Relaxed structures: Sr2HfSnO6

In Sr2HfSnO6, a fraction x of the Sr atoms was replaced by Ca. Every composition used one cell of 20 atoms with 4 of these sites, and the atoms and the lattice relaxed.

SrCaHfSnO6 (I-4), relaxed in PBEsol (VASP):
{"group": "I-4", "cell": {"a": 5.635, "c": 8.173}, "sites": [["Ca", "2c", 0, 0.5, 0.25], ["Hf", "2a", 0, 0, 0], ["O", "4e", 0, 0, 0.2498], ["O", "8g", 0.1855, 0.6857, 0.0113], ["Sn", "2b", 0, 0, 0.5], ["Sr", "2d", 0, 0.5, 0.75]]}

Ca2HfSnO6 (I4/m), relaxed in PBEsol (VASP):
{"group": "I4/m", "cell": {"a": 5.587, "c": 8.107}, "sites": [["Ca", "4d", 0, 0.5, 0.25], ["Hf", "2a", 0, 0, 0], ["O", "4e", 0, 0, 0.2501], ["O", "8h", 0.1771, 0.6772, 0], ["Sn", "2b", 0, 0, 0.5]]}
